Relaxed structures: MgScPd6

One point defect at a time was put into MgScPd6: Mg vacancy; Pd-on-Mg antisite; Mg-on-Pd antisite (next to 8 Pd and 4 Sc). The perfect cell has 32 atoms. Its lattice was held, and the atoms relaxed.

MgScPd6 (P4/mmm), relaxed in r2SCAN+rVV10:
{"group": "P4/mmm", "cell": {"a": 3.942, "c": 7.853}, "sites": [["Mg", "1b", 0, 0, 0.5], ["Pd", "1c", 0.5, 0.5, 0], ["Pd", "1d", 0.5, 0.5, 0.5], ["Pd", "4i", 0, 0.5, 0.2517], ["Sc", "1a", 0, 0, 0]]}

A neutral Mg vacancy in MgScPd6 (P4/mmm), 32-atom cell, relaxed in r2SCAN:
{"group": "I4/mmm", "cell": {"a": 7.92, "c": 15.77}, "sites": [["Mg", "2b", 0, 0, 0.5], ["Mg", "4c", 0, 0.5, 0], ["Pd", "8f", 0.25, 0.25, 0.25], ["Pd", "8h", 0.2485, 0.2485, 0], ["Pd", "16n", 0, 0.2478, 0.1238], ["Pd", "16n", 0, 0.2511, 0.3765], ["Sc", "4d", 0, 0.5, 0.25], ["Sc", "4e", 0, 0, 0.2514]]}

A neutral Mg vacancy in MgScPd6 (P4/mmm), 32-atom cell, relaxed in PBEsol:
{"group": "I4/mmm", "cell": {"a": 7.859, "c": 15.666}, "sites": [["Mg", "2b", 0, 0, 0.5], ["Mg", "4c", 0, 0.5, 0], ["Pd", "8f", 0.25, 0.25, 0.25], ["Pd", "8h", 0.2477, 0.2477, 0], ["Pd", "16n", 0, 0.247, 0.1235], ["Pd", "16n", 0, 0.2512, 0.3763], ["Sc", "4d", 0, 0.5, 0.25], ["Sc", "4e", 0, 0, 0.2512]]}

A neutral Mg vacancy in MgScPd6 (P4/mmm), 32-atom cell, relaxed in r2SCAN+rVV10:
{"group": "I4/mmm", "cell": {"a": 7.885, "c": 15.706}, "sites": [["Mg", "2b", 0, 0, 0.5], ["Mg", "4c", 0, 0.5, 0], ["Pd", "8f", 0.25, 0.25, 0.25], ["Pd", "8h", 0.2481, 0.2481, 0], ["Pd", "16n", 0, 0.2473, 0.1234], ["Pd", "16n", 0, 0.2512, 0.3766], ["Sc", "4d", 0, 0.5, 0.25], ["Sc", "4e", 0, 0, 0.2514]]}

A neutral Pd-on-Mg antisite in MgScPd6 (P4/mmm), 32-atom cell, relaxed in r2SCAN:
{"group": "I4/mmm", "cell": {"a": 7.92, "c": 15.77}, "sites": [["Mg", "2b", 0, 0, 0.5], ["Mg", "4c", 0, 0.5, 0], ["Pd", "2a", 0, 0, 0], ["Pd", "8f", 0.25, 0.25, 0.25], ["Pd", "8h", 0.2487, 0.2487, 0], ["Pd", "16n", 0, 0.2491, 0.1243], ["Pd", "16n", 0, 0.2499, 0.3757], ["Sc", "4d", 0, 0.5, 0.25], ["Sc", "4e", 0, 0, 0.2504]]}

A neutral Pd-on-Mg antisite in MgScPd6 (P4/mmm), 32-atom cell, relaxed in PBEsol:
{"group": "I4/mmm", "cell": {"a": 7.859, "c": 15.666}, "sites": [["Mg", "2b", 0, 0, 0.5], ["Mg", "4c", 0, 0.5, 0], ["Pd", "2a", 0, 0, 0], ["Pd", "8f", 0.25, 0.25, 0.25], ["Pd", "8h", 0.248, 0.248, 0], ["Pd", "16n", 0, 0.2484, 0.1242], ["Pd", "16n", 0, 0.25, 0.3756], ["Sc", "4d", 0, 0.5, 0.25], ["Sc", "4e", 0, 0, 0.2506]]}

A neutral Pd-on-Mg antisite in MgScPd6 (P4/mmm), 32-atom cell, relaxed in r2SCAN+rVV10:
{"group": "I4/mmm", "cell": {"a": 7.885, "c": 15.706}, "sites": [["Mg", "2b", 0, 0, 0.5], ["Mg", "4c", 0, 0.5, 0], ["Pd", "2a", 0, 0, 0], ["Pd", "8f", 0.25, 0.25, 0.25], ["Pd", "8h", 0.2486, 0.2486, 0], ["Pd", "16n", 0, 0.2491, 0.1242], ["Pd", "16n", 0, 0.2499, 0.3758], ["Sc", "4d", 0, 0.5, 0.25], ["Sc", "4e", 0, 0, 0.2504]]}

A neutral Mg-on-Pd antisite (next to 8 Pd and 4 Sc) in MgScPd6 (P4/mmm), 32-atom cell, relaxed in r2SCAN:
{"group": "I4/mmm", "cell": {"a": 7.92, "c": 15.77}, "sites": [["Mg", "2b", 0, 0, 0.5], ["Mg", "8f", 0.25, 0.25, 0.25], ["Pd", "2a", 0, 0, 0], ["Pd", "4c", 0, 0.5, 0], ["Pd", "4d", 0, 0.5, 0.25], ["Pd", "4e", 0, 0, 0.2533], ["Pd", "16n", 0, 0.2488, 0.3785], ["Pd", "16n", 0, 0.2502, 0.1274], ["Sc", "8h", 0.2378, 0.2378, 0]]}

A neutral Mg-on-Pd antisite (next to 8 Pd and 4 Sc) in MgScPd6 (P4/mmm), 32-atom cell, relaxed in PBEsol:
{"group": "I4/mmm", "cell": {"a": 7.859, "c": 15.666}, "sites": [["Mg", "2b", 0, 0, 0.5], ["Mg", "8f", 0.25, 0.25, 0.25], ["Pd", "2a", 0, 0, 0], ["Pd", "4c", 0, 0.5, 0], ["Pd", "4d", 0, 0.5, 0.25], ["Pd", "4e", 0, 0, 0.2527], ["Pd", "16n", 0, 0.2492, 0.3778], ["Pd", "16n", 0, 0.2503, 0.127], ["Sc", "8h", 0.2386, 0.2386, 0]]}

A neutral Mg-on-Pd antisite (next to 8 Pd and 4 Sc) in MgScPd6 (P4/mmm), 32-atom cell, relaxed in r2SCAN+rVV10:
{"group": "I4/mmm", "cell": {"a": 7.885, "c": 15.706}, "sites": [["Mg", "2b", 0, 0, 0.5], ["Mg", "8f", 0.25, 0.25, 0.25], ["Pd", "2a", 0, 0, 0], ["Pd", "4c", 0, 0.5, 0], ["Pd", "4d", 0, 0.5, 0.25], ["Pd", "4e", 0, 0, 0.2532], ["Pd", "16n", 0, 0.2488, 0.3782], ["Pd", "16n", 0, 0.2502, 0.1275], ["Sc", "8h", 0.2382, 0.2382, 0]]}
